Relaxed structures: Ti3CN2

Films of Ti3CN2 with (001) faces were cut to different thicknesses. Each has the bulk's composition, and bare surfaces. The in-plane lattice was held at the bulk's, and all atoms relaxed.

The (001) surface of Ti3CN2 (I4/mmm), 6.4 Å film, relaxed in r2SCAN (VASP):
6
Lattice="3.0143 0 0 0 3.0143 0 0 0 17.2713" pbc="T T F"
N 1.507 1.507 6.444
Ti 0 0 6.607
C 0 0 8.636
Ti 1.507 1.507 8.636
Ti 0 0 10.664
N 1.507 1.507 10.827

The (001) surface of Ti3CN2 (I4/mmm), 12.7 Å film, relaxed in r2SCAN (VASP):
12
Lattice="3.0143 0 0 0 3.0143 0 0 0 23.6395" pbc="T T F"
N 1.507 1.507 6.423
Ti 0 0 6.572
C 0 0 8.592
Ti 1.507 1.507 8.625
Ti 0 0 10.712
N 1.507 1.507 10.771
N 0 0 12.868
Ti 1.507 1.507 12.928
Ti 0 0 15.014
C 1.507 1.507 15.048
Ti 1.507 1.507 17.067
N 0 0 17.217

The (001) surface of Ti3CN2 (I4/mmm), 19.1 Å film, relaxed in r2SCAN (VASP):
18
Lattice="3.0143 0 0 0 3.0143 0 0 0 30.0077" pbc="T T F"
N 1.507 1.507 6.392
Ti 0 0 6.542
C 0 0 8.557
Ti 1.507 1.507 8.599
Ti 0 0 10.68
N 1.507 1.507 10.741
N 0 0 12.843
Ti 1.507 1.507 12.892
Ti 0 0 15.004
C 1.507 1.507 15.004
Ti 1.507 1.507 17.116
N 0 0 17.165
Ti 0 0 19.327
N 1.507 1.507 19.267
Ti 1.507 1.507 21.409
C 0 0 21.451
Ti 0 0 23.466
N 1.507 1.507 23.615
